Relaxed structures from a DFT study of Au on Si's site in Si2ON2 (Cmc21)

They can include metastable forms and reference structures, such as a clean host or a free molecule. Learned potentials proposed many of the starting structures, and made any amorphous part.

A periodic cell (AuN32O16Si31, charge -1), relaxed in HSE06:
80
Lattice="8.8846 -5.5009 0 -8.8846 -5.5009 0 0 -5.5009 -9.712" pbc="T T T"
Si -2.994 -12.86 -9.686
Si -1.556 -10.158 -9.68
Si -2.848 -7.392 -9.695
O 4.475 -12.5 -9.594
O -4.554 -12.46 -9.51
Si 7.192 -10.08 -9.543
O 0.029 -9.875 -9.458
N 2.676 -14.404 -8.991
N 1.942 -11.733 -8.998
N 2.59 -9.027 -9.003
N 1.668 -6.465 -9.01
N -1.997 -11.659 -8.931
N 6.896 -11.65 -8.896
N -2.476 -8.903 -8.929
N 6.102 -8.894 -8.928
O -0.337 -15.062 -8.821
Si -5.984 -9.12 -7.352
Si 1.579 -11.885 -7.325
Si -1.567 -11.817 -7.271
Si -2.86 -9.066 -7.253
Si 2.84 -9.103 -7.305
Si 1.495 -6.361 -7.343
Si 5.929 -9.032 -7.222
Si -1.605 -6.285 -7.234
O -0.002 -12.171 -7.067
O -4.413 -9.427 -6.987
O 4.386 -9.369 -6.891
O -0.058 -6.603 -6.905
N 2.507 -13.118 -6.562
N -6.908 -10.369 -6.595
N 1.929 -10.364 -6.573
N 2.439 -7.597 -6.569
N -2.5 -13.031 -6.494
N -1.904 -10.297 -6.503
N 6.851 -10.29 -6.486
N -2.508 -7.557 -6.494
Si 1.618 -10.222 -4.888
Si -5.993 -7.498 -4.907
Si 2.879 -7.452 -4.917
Si 1.593 -4.727 -4.927
Si -1.524 -10.14 -4.831
Si -2.855 -7.407 -4.824
Si 6.034 -7.368 -4.818
Si -1.561 -4.642 -4.849
O 0.027 -4.374 -4.665
O 0.056 -9.862 -4.597
O -4.436 -7.151 -4.594
O 4.445 -7.085 -4.635
N 1.954 -11.765 -4.19
N 2.581 -8.979 -4.173
N -6.348 -9.012 -4.148
N 6.486 -8.859 -4.073
N 1.932 -6.234 -4.146
N -1.974 -6.134 -4.068
N -1.955 -11.614 -4.038
N -2.411 -8.889 -4.047
Si 2.982 -9.093 -2.497
Si -7.219 -6.398 -2.507
Si 1.571 -6.384 -2.471
Si 2.905 -3.662 -2.472
Si -2.83 -9.059 -2.382
Si -1.577 -6.313 -2.403
Si 7.383 -6.259 -2.372
Si -2.755 -3.514 -2.408
O 0.071 -12.091 -2.238
O -4.396 -9.465 -2.22
O 4.56 -9.279 -2.219
O -0.009 -6.69 -2.208
N 2.217 -10.448 -1.861
N -6.387 -7.678 -1.726
N 2.503 -7.615 -1.731
N 1.96 -4.884 -1.708
N -1.861 -10.251 -1.567
N -2.535 -7.529 -1.634
N 6.516 -7.533 -1.625
N -1.896 -4.795 -1.647
Au 1.157 -10.102 -0.257
Si 2.913 -7.446 -0.049
Si 1.6 -4.724 -0.027
Si 2.792 -1.965 -0.037

A periodic cell (AuN32O16Si31, charge +2, net moment 1 μB), relaxed in DD-RSH-CAM:
80
Lattice="8.8846 -5.5009 0 -8.8846 -5.5009 0 0 -5.5009 -9.712" pbc="T T T"
Si -2.95 -12.866 -9.684
Si -1.552 -10.191 -9.683
Si -2.8 -7.44 -9.702
O 4.493 -12.686 -9.617
Si 7.103 -10.1 -9.57
O -4.533 -12.49 -9.532
O 0.029 -9.941 -9.481
O -0.36 -15.09 -8.965
N 1.983 -11.728 -8.978
N 2.516 -9.004 -8.978
N 1.858 -6.366 -8.964
N 2.501 -14.336 -8.931
N -2.009 -11.662 -8.911
N 6.839 -11.65 -8.9
N -2.414 -8.916 -8.922
N 6.113 -8.886 -8.91
Si 1.564 -11.859 -7.306
Si -1.575 -11.821 -7.257
Si -2.822 -9.072 -7.263
Si 2.848 -9.104 -7.283
Si -5.973 -9.108 -7.227
Si 5.939 -9.029 -7.208
Si 1.504 -6.36 -7.221
Si -1.639 -6.29 -7.249
O 0 -12.126 -7.102
O -4.414 -9.396 -7.139
O -0.055 -6.591 -7.077
O 4.387 -9.325 -6.927
N -6.895 -10.366 -6.554
N 1.95 -10.362 -6.56
N 2.477 -13.113 -6.55
N -2.474 -13.048 -6.475
N -1.939 -10.316 -6.484
N 6.849 -10.304 -6.491
N -2.483 -7.575 -6.491
N 2.438 -7.599 -6.541
Si 1.591 -10.21 -4.898
Si -5.987 -7.484 -4.895
Si 2.903 -7.44 -4.898
Si 1.568 -4.718 -4.878
Si -1.539 -10.152 -4.824
Si -2.852 -7.423 -4.825
Si 6.052 -7.391 -4.809
Si -1.58 -4.666 -4.848
O 0.009 -4.436 -4.682
O 0.045 -9.899 -4.61
O -4.438 -7.197 -4.634
O 4.46 -7.149 -4.623
N 1.962 -11.745 -4.181
N 2.547 -8.968 -4.157
N -6.391 -8.982 -4.133
N 6.492 -8.88 -4.064
N 1.966 -6.22 -4.133
N -1.994 -6.148 -4.065
N -1.947 -11.632 -4.03
N -2.414 -8.898 -4.045
Si 3.057 -9.012 -2.55
Si -7.249 -6.449 -2.548
Si 1.546 -6.367 -2.482
Si 2.902 -3.668 -2.481
Si -2.845 -9.043 -2.393
Si -1.582 -6.322 -2.409
Si 7.351 -6.243 -2.373
Si -2.724 -3.535 -2.406
O 0.087 -11.878 -2.164
O -4.417 -9.381 -2.221
O 4.571 -9.27 -2.191
O -0.009 -6.656 -2.23
N 2.27 -10.436 -1.847
N -6.426 -7.668 -1.711
N 2.471 -7.629 -1.723
N 1.99 -4.894 -1.694
N -1.94 -10.266 -1.57
N 6.567 -7.559 -1.624
N -2.511 -7.54 -1.623
N -1.912 -4.82 -1.637
Au 1.116 -10.084 -0.324
Si 2.937 -7.351 -0.094
Si 2.889 -2.056 -0.066
Si 1.576 -4.734 -0.034

A periodic cell (AuN32O16Si31, charge +1, net moment 2 μB), relaxed in DD-RSH-CAM:
80
Lattice="8.8846 -5.5009 0 -8.8846 -5.5009 0 0 -5.5009 -9.712" pbc="T T T"
Si -2.958 -12.856 -9.677
Si -1.544 -10.175 -9.669
Si -2.832 -7.424 -9.682
O 4.463 -12.679 -9.595
O -4.533 -12.49 -9.54
Si 7.124 -10.086 -9.544
O 0.039 -9.934 -9.478
N 2.536 -14.455 -9.028
N 1.971 -11.74 -9
N 2.54 -9.017 -8.983
N 1.723 -6.518 -8.973
O -0.331 -15.098 -8.941
N -2.011 -11.652 -8.907
N 6.835 -11.64 -8.881
N -2.425 -8.907 -8.913
N 6.122 -8.874 -8.898
Si 1.562 -11.879 -7.332
Si -1.581 -11.807 -7.253
Si -6.028 -9.139 -7.347
Si -2.868 -9.069 -7.258
Si 2.847 -9.11 -7.285
Si 1.485 -6.392 -7.264
Si 5.939 -9.02 -7.199
Si -1.637 -6.296 -7.23
O -0.009 -12.108 -7.094
O -4.449 -9.375 -7.117
O -0.074 -6.606 -6.985
O 4.389 -9.321 -6.919
N 2.462 -13.14 -6.58
N -6.912 -10.393 -6.591
N 1.961 -10.383 -6.564
N -2.471 -13.039 -6.464
N -1.963 -10.308 -6.473
N 6.844 -10.299 -6.483
N -2.507 -7.573 -6.483
N 2.422 -7.622 -6.532
Si 1.601 -10.222 -4.903
Si -5.999 -7.506 -4.929
Si 2.899 -7.45 -4.906
Si 1.581 -4.732 -4.917
Si -1.535 -10.142 -4.82
Si -2.865 -7.416 -4.82
Si 6.059 -7.383 -4.796
Si -1.567 -4.662 -4.847
O 0.021 -4.443 -4.687
O 0.051 -9.896 -4.626
O -4.452 -7.198 -4.634
O 4.464 -7.157 -4.619
N 1.959 -11.759 -4.177
N 2.557 -8.979 -4.158
N -6.389 -8.995 -4.15
N 6.524 -8.865 -4.054
N 1.973 -6.223 -4.143
N -2.002 -6.138 -4.058
N -1.934 -11.622 -4.01
N -2.406 -8.887 -4.035
Si 3.073 -8.994 -2.549
Si -7.221 -6.427 -2.528
Si 1.564 -6.355 -2.486
Si 2.905 -3.656 -2.492
Si -2.842 -9.028 -2.383
Si -1.573 -6.309 -2.405
Si -2.704 -3.518 -2.398
Si 7.365 -6.217 -2.345
O -4.411 -9.383 -2.233
O 4.594 -9.257 -2.217
O 0.001 -6.644 -2.239
O 0.116 -11.781 -2.108
N 2.305 -10.41 -1.823
N -6.401 -7.659 -1.72
N 2.492 -7.608 -1.745
N 1.984 -4.875 -1.705
N -1.932 -10.242 -1.55
N -2.503 -7.526 -1.616
N 6.579 -7.54 -1.605
N -1.898 -4.806 -1.629
Au 1.148 -10.019 -0.325
Si 2.894 -7.453 -0.071
Si 1.593 -4.744 -0.034
Si 2.864 -2.029 -0.045

A periodic cell (AuN32O16Si31, charge -1), relaxed in DD-RSH-CAM:
80
Lattice="8.8846 -5.5009 0 -8.8846 -5.5009 0 0 -5.5009 -9.712" pbc="T T T"
Si -2.985 -12.869 -9.682
Si -1.563 -10.166 -9.679
Si -2.846 -7.404 -9.694
O 4.478 -12.565 -9.635
O -4.55 -12.532 -9.539
Si 7.175 -10.097 -9.537
O 0.023 -9.942 -9.499
N 2.63 -14.376 -8.969
N 1.975 -11.72 -8.984
N 2.554 -9.029 -8.989
N 1.702 -6.46 -8.997
O -0.328 -15.145 -8.854
N 6.846 -11.65 -8.88
N -2.029 -11.649 -8.918
N -2.445 -8.897 -8.917
N 6.14 -8.884 -8.911
Si 1.583 -11.876 -7.322
Si -1.573 -11.805 -7.268
Si -5.991 -9.102 -7.348
Si -2.855 -9.054 -7.25
Si 2.832 -9.094 -7.3
Si 1.498 -6.351 -7.338
Si 5.935 -9.02 -7.217
Si -1.609 -6.275 -7.233
O -0.003 -12.099 -7.108
O -4.413 -9.35 -7.022
O 4.385 -9.295 -6.928
O -0.058 -6.538 -6.94
N -6.873 -10.375 -6.581
N 1.967 -10.374 -6.559
N 2.401 -7.606 -6.552
N 2.468 -13.123 -6.541
N -2.463 -13.037 -6.479
N -1.942 -10.303 -6.486
N 6.822 -10.294 -6.476
N -2.465 -7.563 -6.479
Si 1.622 -10.231 -4.886
Si -5.996 -7.504 -4.901
Si 2.875 -7.462 -4.913
Si 1.595 -4.734 -4.924
Si -1.532 -10.153 -4.825
Si -2.847 -7.418 -4.82
Si 6.039 -7.38 -4.816
Si -1.566 -4.651 -4.849
O 4.449 -7.156 -4.671
O 0.022 -4.441 -4.701
O 0.051 -9.939 -4.634
O -4.43 -7.224 -4.633
N 1.998 -11.75 -4.168
N 2.543 -8.972 -4.153
N -6.384 -9.002 -4.134
N 6.52 -8.855 -4.061
N 1.968 -6.226 -4.133
N -2.007 -6.127 -4.057
N -1.987 -11.613 -4.024
N -2.375 -8.883 -4.034
Si 2.979 -9.082 -2.491
Si -7.209 -6.386 -2.5
Si 1.577 -6.374 -2.469
Si 2.897 -3.65 -2.469
Si -2.826 -9.051 -2.381
Si -1.583 -6.303 -2.402
Si 7.38 -6.254 -2.369
Si -2.754 -3.507 -2.408
O 0.077 -12.008 -2.268
O -4.399 -9.394 -2.251
O 4.559 -9.209 -2.261
O -0.009 -6.618 -2.245
N 2.267 -10.457 -1.833
N -6.426 -7.683 -1.713
N 2.467 -7.625 -1.716
N 1.995 -4.891 -1.695
N -1.894 -10.262 -1.557
N -2.502 -7.535 -1.62
N 6.551 -7.543 -1.613
N -1.936 -4.8 -1.635
Au 1.176 -10.131 -0.259
Si 2.909 -7.45 -0.041
Si 1.6 -4.735 -0.025
Si 2.789 -1.985 -0.033

A periodic cell (AuN32O16Si31, charge +2, atomic moments summing to 0.8 μB), relaxed in r2SCAN:
80
Lattice="8.8846 -5.5009 0 -8.8846 -5.5009 0 0 -5.5009 -9.712" pbc="T T T"
Si -2.953 -12.841 -9.701
Si -1.543 -10.17 -9.686
Si -2.825 -7.425 -9.696
Si 7.122 -10.097 -9.595
O 4.466 -12.633 -9.526
O -4.524 -12.44 -9.518
O 0.035 -9.871 -9.437
O -0.34 -14.989 -8.966
N 2.642 -14.445 -8.991
N 1.966 -11.717 -8.996
N 2.54 -8.971 -8.993
N 1.723 -6.45 -9.012
N -1.971 -11.665 -8.93
N 6.897 -11.647 -8.912
N -2.438 -8.909 -8.927
N 6.12 -8.883 -8.93
Si 1.579 -11.875 -7.313
Si -1.56 -11.821 -7.265
Si -5.99 -9.137 -7.297
Si -2.844 -9.077 -7.263
Si 2.845 -9.1 -7.284
Si 1.498 -6.379 -7.288
Si 5.94 -9.027 -7.217
Si -1.628 -6.301 -7.238
O 0.009 -12.188 -7.071
O -4.418 -9.468 -7.091
O -0.064 -6.636 -6.968
O 4.393 -9.391 -6.925
N 2.528 -13.115 -6.575
N -6.946 -10.364 -6.588
N 1.919 -10.351 -6.575
N 2.463 -7.588 -6.553
N -2.5 -13.032 -6.492
N -1.907 -10.302 -6.498
N 6.885 -10.285 -6.509
N -2.538 -7.559 -6.506
Si 1.592 -10.207 -4.896
Si -5.976 -7.481 -4.909
Si 2.893 -7.436 -4.893
Si 1.569 -4.71 -4.897
Si -1.531 -10.139 -4.827
Si -2.861 -7.403 -4.825
Si 6.039 -7.374 -4.815
Si -1.568 -4.644 -4.847
O 0.048 -9.84 -4.574
O -4.44 -7.112 -4.577
O 4.45 -7.082 -4.603
O 0.015 -4.341 -4.65
N 1.928 -11.76 -4.194
N -6.341 -8.999 -4.16
N 2.574 -8.981 -4.161
N -2.444 -8.897 -4.066
N 6.448 -8.879 -4.076
N 1.925 -6.227 -4.145
N -1.951 -6.145 -4.085
N -1.927 -11.633 -4.046
Si 3.017 -9.067 -2.513
Si -7.256 -6.439 -2.537
Si 1.542 -6.373 -2.478
Si 2.914 -3.673 -2.491
Si -2.849 -9.042 -2.405
Si -1.574 -6.318 -2.416
Si 7.348 -6.252 -2.379
Si -2.75 -3.537 -2.408
O -4.405 -9.46 -2.191
O 4.554 -9.323 -2.155
O -0.012 -6.715 -2.188
O 0.065 -11.982 -2.135
N 2.245 -10.471 -1.833
N -6.382 -7.662 -1.742
N 2.476 -7.629 -1.723
N 1.958 -4.876 -1.71
N -1.876 -4.8 -1.652
N -1.901 -10.249 -1.588
N -2.541 -7.524 -1.648
N 6.497 -7.538 -1.635
Au 1.231 -10.138 -0.176
Si 2.9 -7.429 -0.062
Si 2.869 -1.966 -0.074
Si 1.578 -4.713 -0.041

A periodic cell (AuN32O16Si31, charge -3), relaxed in r2SCAN:
80
Lattice="8.8846 -5.5009 0 -8.8846 -5.5009 0 0 -5.5009 -9.712" pbc="T T T"
Si -1.573 -10.178 -9.704
O -4.492 -12.49 -9.553
O 4.513 -12.399 -9.583
Si 7.407 -10.095 -9.583
O 0.013 -9.873 -9.469
N -1.958 -11.701 -8.966
N 1.959 -11.711 -8.989
N 7.004 -11.697 -8.951
N 2.587 -8.997 -9.004
N 6.15 -8.959 -9.012
N -6.07 -8.896 -8.984
N -2.511 -8.927 -8.959
N 1.812 -6.35 -8.955
O -0.423 -15.132 -8.358
Si -5.942 -9.098 -7.363
Si 1.558 -6.308 -7.354
Si 1.611 -11.858 -7.315
Si -1.544 -11.846 -7.302
Si -2.845 -9.073 -7.269
Si 2.852 -9.061 -7.308
Si 5.975 -9.079 -7.303
Si -1.526 -6.282 -7.282
O 0.026 -12.151 -7.059
O 4.413 -9.352 -6.954
O -4.381 -9.418 -6.904
O 0.003 -6.604 -6.872
N -6.867 -10.327 -6.557
N 1.95 -10.331 -6.56
N -2.469 -13.077 -6.536
N 2.525 -13.09 -6.55
N 6.798 -10.353 -6.479
N -1.891 -10.324 -6.543
N -2.454 -7.567 -6.53
N 2.47 -7.571 -6.543
Si -1.534 -10.174 -4.862
Si 1.623 -10.186 -4.867
Si -6.006 -7.454 -4.892
Si -2.845 -7.433 -4.864
Si 2.883 -7.42 -4.904
Si 6.033 -7.414 -4.864
Si -1.587 -4.678 -4.865
Si 1.592 -4.687 -4.919
O 4.462 -7.068 -4.652
O 0.002 -4.37 -4.673
O 0.039 -9.852 -4.629
O -4.425 -7.138 -4.621
N 1.962 -11.719 -4.159
N 2.57 -8.929 -4.165
N -1.944 -11.668 -4.101
N -6.396 -8.949 -4.122
N -2.45 -8.933 -4.093
N 6.415 -8.916 -4.092
N -1.947 -6.181 -4.085
N 1.957 -6.185 -4.125
Si 2.872 -9.076 -2.459
Si -7.311 -6.302 -2.461
Si -2.851 -9.104 -2.411
Si -1.557 -6.34 -2.42
Si 1.612 -6.332 -2.448
Si 7.326 -6.307 -2.411
Si -2.854 -3.574 -2.423
Si 2.859 -3.559 -2.447
O 0 -12.212 -2.287
O -4.444 -9.387 -2.24
O 4.463 -9.405 -2.217
O 0.024 -6.645 -2.209
N 1.859 -10.264 -1.908
N -6.398 -7.565 -1.707
N -2.491 -7.574 -1.678
N 6.432 -7.584 -1.673
N 2.576 -7.535 -1.721
N -1.932 -4.826 -1.669
N 1.942 -4.812 -1.698
N -1.977 -10.34 -1.623
Au 0.823 -9.772 -0.212
Si -2.95 -7.424 -0.015
Si 2.964 -7.441 -0.014
Si 1.607 -4.696 -0.011
Si -2.836 -1.879 -0.004
Si 2.8 -1.887 -0.002
